Relaxed structures: InGaSSe

In InGaSSe, every In atom was replaced by K, Cu, Ag or Tl. Each began in the structure of InGaSSe, and the atoms and the lattice relaxed within its symmetry.

InGaSSe (P-6m2), relaxed in PBE+D3(BJ) (VASP):
{"group": "P-6m2", "cell": {"a": 3.823, "c": 16.002}, "sites": [["Ga", "2g", 0, 0, 0.0764], ["In", "2i", "2/3", "1/3", 0.4127], ["S", "2g", 0, 0, 0.3366], ["Se", "2h", "1/3", "2/3", 0.1486]]}

AgGaSSe (P-6m2), unstable to distortion according to a learned potential, relaxed in PBE+D3(BJ) (VASP):
{"group": "P-6m2", "cell": {"a": 3.897, "c": 14.366}, "sites": [["Ag", "2i", "2/3", "1/3", 0.4001], ["Ga", "2g", 0, 0, 0.0858], ["S", "2g", 0, 0, 0.3548], ["Se", "2h", "1/3", "2/3", 0.1621]]}

TlGaSSe (P-6m2), relaxed in PBE+D3(BJ) (VASP):
{"group": "P-6m2", "cell": {"a": 3.884, "c": 15.918}, "sites": [["Ga", "2g", 0, 0, 0.077], ["S", "2g", 0, 0, 0.3291], ["Se", "2h", "1/3", "2/3", 0.1476], ["Tl", "2i", "2/3", "1/3", 0.4105]]}

AgGaSSe (P-6m2), held on the lattice of InGaSSe, relaxed in PBE+D3(BJ) (VASP):
{"group": "P-6m2", "cell": {"a": 3.823, "c": 16.0}, "sites": [["Ag", "2i", "2/3", "1/3", 0.4071], ["Ga", "2g", 0, 0, 0.0774], ["S", "2g", 0, 0, 0.3579], ["Se", "2h", "1/3", "2/3", 0.1499]]}
